Relaxed structures: SrRuO3

In SrRuO3, one Ru atom in 8 was replaced by Be or Lu. All runs used one cell of 40 atoms, in which the atoms and the lattice relaxed.

Be substituting for Ru in SrRuO3 (I4/mcm), 1 in 8, spin-polarized, relaxed in r2SCAN:
{"group": "I4/m", "cell": {"a": 7.74, "c": 15.874}, "sites": [["Be", "2a", 0, 0, 0], ["O", "4e", 0, 0, 0.1276], ["O", "4e", 0, 0, 0.3766], ["O", "8g", 0, 0.5, 0.1245], ["O", "8h", 0.0186, 0.756, 0], ["O", "8h", 0.0305, 0.7497, 0.5], ["O", "16i", 0.0503, 0.2497, 0.2509], ["Ru", "2b", 0, 0, 0.5], ["Ru", "4c", 0, 0.5, 0], ["Ru", "4d", 0, 0.5, 0.25], ["Ru", "4e", 0, 0, 0.2495], ["Sr", "16i", 0.2418, 0.7576, 0.1192]]}

Be substituting for Ru in SrRuO3 (I4/mcm), 1 in 8, spin-polarized, relaxed in PBEsol (doubtful):
{"group": "I4/m", "cell": {"a": 7.69, "c": 15.719}, "sites": [["Be", "2a", 0, 0, 0], ["O", "4e", 0, 0, 0.1297], ["O", "4e", 0, 0, 0.3778], ["O", "8g", 0, 0.5, 0.1245], ["O", "8h", 0.0205, 0.7586, 0], ["O", "8h", 0.0349, 0.7487, 0.5], ["O", "16i", 0.0529, 0.2497, 0.2519], ["Ru", "2b", 0, 0, 0.5], ["Ru", "4c", 0, 0.5, 0], ["Ru", "4d", 0, 0.5, 0.25], ["Ru", "4e", 0, 0, 0.2527], ["Sr", "16i", 0.2397, 0.2399, 0.1193]]}

Lu substituting for Ru in SrRuO3 (I4/mcm), 1 in 8, spin-polarized, relaxed in r2SCAN:
{"group": "I4/m", "cell": {"a": 7.865, "c": 16.069}, "sites": [["Lu", "2a", 0, 0, 0], ["O", "4e", 0, 0, 0.1323], ["O", "4e", 0, 0, 0.3781], ["O", "8g", 0, 0.5, 0.1239], ["O", "8h", 0.0524, 0.7478, 0.5], ["O", "8h", 0.0528, 0.7378, 0], ["O", "16i", 0.0394, 0.2494, 0.2519], ["Ru", "2b", 0, 0, 0.5], ["Ru", "4c", 0, 0.5, 0], ["Ru", "4d", 0, 0.5, 0.25], ["Ru", "4e", 0, 0, 0.2517], ["Sr", "16i", 0.2477, 0.751, 0.3738]]}

Lu substituting for Ru in SrRuO3 (I4/mcm), 1 in 8, spin-polarized, relaxed in PBEsol (doubtful):
{"group": "I4/m", "cell": {"a": 7.833, "c": 15.872}, "sites": [["Lu", "2a", 0, 0, 0], ["O", "4e", 0, 0, 0.1338], ["O", "4e", 0, 0, 0.3792], ["O", "8g", 0, 0.5, 0.1243], ["O", "8h", 0.0542, 0.7385, 0], ["O", "8h", 0.0565, 0.7479, 0.5], ["O", "16i", 0.042, 0.25, 0.2523], ["Ru", "2b", 0, 0, 0.5], ["Ru", "4c", 0, 0.5, 0], ["Ru", "4d", 0, 0.5, 0.25], ["Ru", "4e", 0, 0, 0.2547], ["Sr", "16i", 0.2485, 0.2508, 0.1267]]}
